Relaxed structures: In2B3N5

In In2B3N5, every In atom was replaced by Al, Sc or Sb. Each began in the structure of In2B3N5, and the atoms and the lattice relaxed within its symmetry.

Sb2B3N5 (R3m), held on the lattice of In2B3N5, relaxed in PBEsol (VASP):
{"group": "R3m", "cell": {"a": 2.931, "c": 37.663}, "sites": [["B", "3a", 0, 0, 0.1859], ["B", "3a", 0, 0, 0.4164], ["B", "3a", 0, 0, 0.8013], ["N", "3a", 0, 0, 0.0722], ["N", "3a", 0, 0, 0.2243], ["N", "3a", 0, 0, 0.4557], ["N", "3a", 0, 0, 0.6475], ["N", "3a", 0, 0, 0.8405], ["Sb", "3a", 0, 0, 0.0147], ["Sb", "3a", 0, 0, 0.5916]]}
